Relaxed structures: MoRh3Al2

In MoRh3Al2, one Rh atom in 12 (13-fold site) was replaced by Fe, Ni or Cu. All runs used one cell of 24 atoms, in which the atoms and the lattice relaxed.

MoRh3Al2 (P4/mmm), relaxed in r2SCAN+rVV10:
{"group": "P4/mmm", "cell": {"a": 2.861, "c": 9.916}, "sites": [["Al", "2g", 0, 0, 0.3433], ["Mo", "1a", 0, 0, 0], ["Rh", "1d", 0.5, 0.5, 0.5], ["Rh", "2h", 0.5, 0.5, 0.1876]]}

Fe substituting for Rh (13-fold site) in MoRh3Al2 (P4/mmm), 1 in 12, relaxed in r2SCAN:
{"group": "I4mm", "cell": {"a": 5.742, "c": 19.675}, "sites": [["Al", "8c", 0.2472, 0.2472, 0.5789], ["Al", "8c", 0.2489, 0.2489, 0.4199], ["Fe", "2a", 0, 0, 0.3406], ["Mo", "8c", 0.2336, 0.2336, 0.2524], ["Rh", "2a", 0, 0, 0.1543], ["Rh", "2a", 0, 0, 0.4977], ["Rh", "2a", 0, 0, 0.6583], ["Rh", "2a", 0, 0, 0.8425], ["Rh", "2a", 0, 0, 0], ["Rh", "4b", 0, 0.5, 0.1564], ["Rh", "4b", 0, 0.5, 0.3449], ["Rh", "4b", 0, 0.5, 0.4997]]}

Fe substituting for Rh (13-fold site) in MoRh3Al2 (P4/mmm), 1 in 12, relaxed in PBEsol:
{"group": "I4mm", "cell": {"a": 5.712, "c": 19.681}, "sites": [["Al", "8c", 0.2476, 0.2476, 0.579], ["Al", "8c", 0.2484, 0.2484, 0.4197], ["Fe", "2a", 0, 0, 0.3393], ["Mo", "8c", 0.2365, 0.2365, 0.2522], ["Rh", "2a", 0, 0, 0.1556], ["Rh", "2a", 0, 0, 0.498], ["Rh", "2a", 0, 0, 0.6589], ["Rh", "2a", 0, 0, 0.8422], ["Rh", "2a", 0, 0, 0], ["Rh", "4b", 0, 0.5, 0.1574], ["Rh", "4b", 0, 0.5, 0.3441], ["Rh", "4b", 0, 0.5, 0.4996]]}

Fe substituting for Rh (13-fold site) in MoRh3Al2 (P4/mmm), 1 in 12, relaxed in r2SCAN+rVV10:
{"group": "I4mm", "cell": {"a": 5.726, "c": 19.637}, "sites": [["Al", "8c", 0.2474, 0.2474, 0.5789], ["Al", "8c", 0.2487, 0.2487, 0.4199], ["Fe", "2a", 0, 0, 0.3406], ["Mo", "8c", 0.2346, 0.2346, 0.2523], ["Rh", "2a", 0, 0, 0.1545], ["Rh", "2a", 0, 0, 0.4978], ["Rh", "2a", 0, 0, 0.6583], ["Rh", "2a", 0, 0, 0.8425], ["Rh", "2a", 0, 0, 0.9999], ["Rh", "4b", 0, 0.5, 0.1565], ["Rh", "4b", 0, 0.5, 0.3448], ["Rh", "4b", 0, 0.5, 0.4997]]}

Fe substituting for Rh (13-fold site) in MoRh3Al2 (P4/mmm), 1 in 12, relaxed in HSE06:
{"group": "I4mm", "cell": {"a": 5.724, "c": 19.571}, "sites": [["Al", "8c", 0.2468, 0.2468, 0.5791], ["Al", "8c", 0.2492, 0.2492, 0.4197], ["Fe", "2a", 0, 0, 0.3419], ["Mo", "8c", 0.2308, 0.2308, 0.2524], ["Rh", "2a", 0, 0, 0.1537], ["Rh", "2a", 0, 0, 0.4975], ["Rh", "2a", 0, 0, 0.6584], ["Rh", "2a", 0, 0, 0.8423], ["Rh", "2a", 0, 0, 0], ["Rh", "4b", 0, 0.5, 0.156], ["Rh", "4b", 0, 0.5, 0.3452], ["Rh", "4b", 0, 0.5, 0.4997]]}

Ni substituting for Rh (13-fold site) in MoRh3Al2 (P4/mmm), 1 in 12, relaxed in r2SCAN:
{"group": "I4mm", "cell": {"a": 5.73, "c": 19.794}, "sites": [["Al", "8c", 0.2473, 0.2473, 0.5786], ["Al", "8c", 0.2499, 0.2499, 0.4205], ["Mo", "8c", 0.2365, 0.2365, 0.2509], ["Ni", "2a", 0, 0, 0.3441], ["Rh", "2a", 0, 0, 0.0004], ["Rh", "2a", 0, 0, 0.1542], ["Rh", "2a", 0, 0, 0.4983], ["Rh", "2a", 0, 0, 0.6595], ["Rh", "2a", 0, 0, 0.8429], ["Rh", "4b", 0, 0.5, 0.1566], ["Rh", "4b", 0, 0.5, 0.3443], ["Rh", "4b", 0, 0.5, 0.4995]]}

Ni substituting for Rh (13-fold site) in MoRh3Al2 (P4/mmm), 1 in 12, relaxed in PBEsol:
{"group": "I4mm", "cell": {"a": 5.706, "c": 19.772}, "sites": [["Al", "8c", 0.2476, 0.2476, 0.5788], ["Al", "8c", 0.2495, 0.2495, 0.4203], ["Mo", "8c", 0.2382, 0.2382, 0.2508], ["Ni", "2a", 0, 0, 0.3427], ["Rh", "2a", 0, 0, 0.0004], ["Rh", "2a", 0, 0, 0.1552], ["Rh", "2a", 0, 0, 0.4985], ["Rh", "2a", 0, 0, 0.6602], ["Rh", "2a", 0, 0, 0.8423], ["Rh", "4b", 0, 0.5, 0.1575], ["Rh", "4b", 0, 0.5, 0.3436], ["Rh", "4b", 0, 0.5, 0.4994]]}

Ni substituting for Rh (13-fold site) in MoRh3Al2 (P4/mmm), 1 in 12, relaxed in r2SCAN+rVV10:
{"group": "I4mm", "cell": {"a": 5.715, "c": 19.751}, "sites": [["Al", "8c", 0.2474, 0.2474, 0.5786], ["Al", "8c", 0.2497, 0.2497, 0.4205], ["Mo", "8c", 0.2372, 0.2372, 0.2509], ["Ni", "2a", 0, 0, 0.3438], ["Rh", "2a", 0, 0, 0.0003], ["Rh", "2a", 0, 0, 0.1543], ["Rh", "2a", 0, 0, 0.4984], ["Rh", "2a", 0, 0, 0.6595], ["Rh", "2a", 0, 0, 0.8429], ["Rh", "4b", 0, 0.5, 0.1566], ["Rh", "4b", 0, 0.5, 0.3443], ["Rh", "4b", 0, 0.5, 0.4995]]}

Ni substituting for Rh (13-fold site) in MoRh3Al2 (P4/mmm), 1 in 12, relaxed in HSE06:
{"group": "I4mm", "cell": {"a": 5.702, "c": 19.759}, "sites": [["Al", "8c", 0.2465, 0.2465, 0.5788], ["Al", "8c", 0.249, 0.249, 0.9204], ["Mo", "8c", 0.2329, 0.2329, 0.2508], ["Ni", "2a", 0, 0, 0.3458], ["Rh", "2a", 0, 0, 0.0006], ["Rh", "2a", 0, 0, 0.1529], ["Rh", "2a", 0, 0, 0.498], ["Rh", "2a", 0, 0, 0.6598], ["Rh", "2a", 0, 0, 0.8429], ["Rh", "4b", 0, 0.5, 0.1563], ["Rh", "4b", 0, 0.5, 0.3444], ["Rh", "4b", 0, 0.5, 0.4994]]}

Cu substituting for Rh (13-fold site) in MoRh3Al2 (P4/mmm), 1 in 12, relaxed in r2SCAN:
{"group": "I4mm", "cell": {"a": 5.746, "c": 19.817}, "sites": [["Al", "8c", 0.2451, 0.2451, 0.4214], ["Al", "8c", 0.2468, 0.2468, 0.0788], ["Cu", "2a", 0, 0, 0.3362], ["Mo", "8c", 0.2363, 0.2363, 0.7496], ["Rh", "2a", 0, 0, 0.1591], ["Rh", "2a", 0, 0, 0.5017], ["Rh", "2a", 0, 0, 0.6551], ["Rh", "2a", 0, 0, 0.8461], ["Rh", "2a", 0, 0, 0.999], ["Rh", "4b", 0, 0.5, 0.156], ["Rh", "4b", 0, 0.5, 0.346], ["Rh", "4b", 0, 0.5, 0.4998]]}

Cu substituting for Rh (13-fold site) in MoRh3Al2 (P4/mmm), 1 in 12, relaxed in PBEsol:
{"group": "I4mm", "cell": {"a": 5.722, "c": 19.792}, "sites": [["Al", "8c", 0.2451, 0.2451, 0.4212], ["Al", "8c", 0.2468, 0.2468, 0.079], ["Cu", "2a", 0, 0, 0.3354], ["Mo", "8c", 0.237, 0.237, 0.7497], ["Rh", "2a", 0, 0, 0.1598], ["Rh", "2a", 0, 0, 0.5019], ["Rh", "2a", 0, 0, 0.6559], ["Rh", "2a", 0, 0, 0.8453], ["Rh", "2a", 0, 0, 0.9988], ["Rh", "4b", 0, 0.5, 0.1568], ["Rh", "4b", 0, 0.5, 0.3451], ["Rh", "4b", 0, 0.5, 0.4997]]}

Cu substituting for Rh (13-fold site) in MoRh3Al2 (P4/mmm), 1 in 12, relaxed in r2SCAN+rVV10:
{"group": "I4mm", "cell": {"a": 5.73, "c": 19.774}, "sites": [["Al", "8c", 0.2452, 0.2452, 0.4214], ["Al", "8c", 0.2469, 0.2469, 0.0788], ["Cu", "2a", 0, 0, 0.3365], ["Mo", "8c", 0.2371, 0.2371, 0.7497], ["Rh", "2a", 0, 0, 0.159], ["Rh", "2a", 0, 0, 0.5016], ["Rh", "2a", 0, 0, 0.6552], ["Rh", "2a", 0, 0, 0.846], ["Rh", "2a", 0, 0, 0.999], ["Rh", "4b", 0, 0.5, 0.1561], ["Rh", "4b", 0, 0.5, 0.3458], ["Rh", "4b", 0, 0.5, 0.4998]]}

Cu substituting for Rh (13-fold site) in MoRh3Al2 (P4/mmm), 1 in 12, relaxed in HSE06:
{"group": "I4mm", "cell": {"a": 5.737, "c": 19.68}, "sites": [["Al", "8c", 0.2447, 0.2447, 0.4214], ["Al", "8c", 0.2466, 0.2466, 0.079], ["Cu", "2a", 0, 0, 0.3347], ["Mo", "8c", 0.2332, 0.2332, 0.7491], ["Rh", "2a", 0, 0, 0.1593], ["Rh", "2a", 0, 0, 0.5021], ["Rh", "2a", 0, 0, 0.6549], ["Rh", "2a", 0, 0, 0.8466], ["Rh", "2a", 0, 0, 0.9992], ["Rh", "4b", 0, 0.5, 0.0001], ["Rh", "4b", 0, 0.5, 0.1558], ["Rh", "4b", 0, 0.5, 0.3468]]}
